Relaxed structures: GaAlN2

One point defect at a time was put into GaAlN2: Al vacancy; Ga interstitial. The perfect cell has 36 atoms. Its lattice was held, and the atoms relaxed.

A neutral Ga interstitial in GaAlN2 (P3m1), 36-atom cell, spin-polarized, relaxed in PBE (VASP):
37
Lattice="0 5.4933 5.1426 -4.7574 2.7467 -5.1426 -4.7574 -2.7467 5.1426" pbc="T T T"
N -4.876 2.649 -1.663
N -7.984 0.958 -0.082
Al -3.232 0.001 0.007
Al -4.845 2.711 0.168
Al -3.175 5.603 0.168
N -1.607 0.832 0.511
N -4.826 0.89 0.618
N -6.392 3.69 0.61
N -3.143 3.657 0.566
N -4.796 6.453 0.61
Ga -8.765 1.409 1.541
Ga -1.512 0.959 2.544
Ga -4.792 0.939 2.559
Ga -6.387 3.675 2.58
Ga -3.188 3.682 2.618
Ga -4.781 6.457 2.58
N -3.145 0.097 3.04
N -6.323 5.492 3.144
N -4.79 2.774 3.217
N -3.203 5.524 3.217
N -1.631 2.783 3.289
N -6.173 -0.088 3.423
Ga -7.815 0.861 3.438
N -7.895 2.914 3.48
Al -3.12 0.15 4.876
Al -6.364 5.516 5.039
Al -4.779 2.814 5.15
Al -1.621 2.778 5.193
Al -6.208 -0.067 5.289
N -4.686 0.992 5.653
N -3.201 3.69 5.711
N -6.346 3.75 5.76
Ga -4.749 0.846 7.687
Ga -6.371 3.697 7.702
Ga -3.187 3.682 7.724
N -4.819 2.691 8.183
Al -4.852 2.643 10.019
